Relaxed structures: TiZr3SSe7

In TiZr3SSe7, one Se atom in 21 (site 5 of 7) was replaced by As or Sb. All runs used one cell of 36 atoms, in which the atoms and the lattice relaxed.

As substituting for Se (site 5 of 7) in TiZr3SSe7 (P3m1), 1 in 21, relaxed in PBE+D3(BJ):
{"group": "P31m", "cell": {"a": 6.339, "c": 23.592}, "sites": [["As", "1a", 0, 0, 0.4243], ["S", "1a", 0, 0, 0.9396], ["S", "2b", "1/3", "2/3", 0.9396], ["Se", "1a", 0, 0, 0.1879], ["Se", "1a", 0, 0, 0.6822], ["Se", "2b", "1/3", "2/3", 0.1882], ["Se", "2b", "1/3", "2/3", 0.4256], ["Se", "2b", "1/3", "2/3", 0.6823], ["Se", "3c", 0, 0.6646, 0.5644], ["Se", "3c", 0, 0.6667, 0.8207], ["Se", "3c", 0, 0.6667, 0.0701], ["Se", "3c", 0, 0.6706, 0.3133], ["Ti", "3c", 0, 0.3338, 0.2504], ["Zr", "3c", 0, 0.33, 0.4948], ["Zr", "3c", 0, 0.3333, 0.7515], ["Zr", "3c", 0, "1/3", 0.9998]]}

Sb substituting for Se (site 5 of 7) in TiZr3SSe7 (P3m1), 1 in 21, relaxed in PBE+D3(BJ):
{"group": "P31m", "cell": {"a": 6.34, "c": 23.731}, "sites": [["S", "1a", 0, 0, 0.9396], ["S", "2b", "1/3", "2/3", 0.9396], ["Sb", "1a", 0, 0, 0.4143], ["Se", "1a", 0, 0, 0.1863], ["Se", "1a", 0, 0, 0.6839], ["Se", "2b", "1/3", "2/3", 0.187], ["Se", "2b", "1/3", "2/3", 0.427], ["Se", "2b", "1/3", "2/3", 0.6838], ["Se", "3c", 0, 0.6666, 0.0695], ["Se", "3c", 0, 0.6667, 0.8214], ["Se", "3c", 0, 0.669, 0.5661], ["Se", "3c", 0, 0.6725, 0.3114], ["Ti", "3c", 0, 0.3334, 0.2482], ["Zr", "3c", 0, 0.3333, 0.9995], ["Zr", "3c", 0, 0.3334, 0.7528], ["Zr", "3c", 0, 0.3389, 0.4981]]}
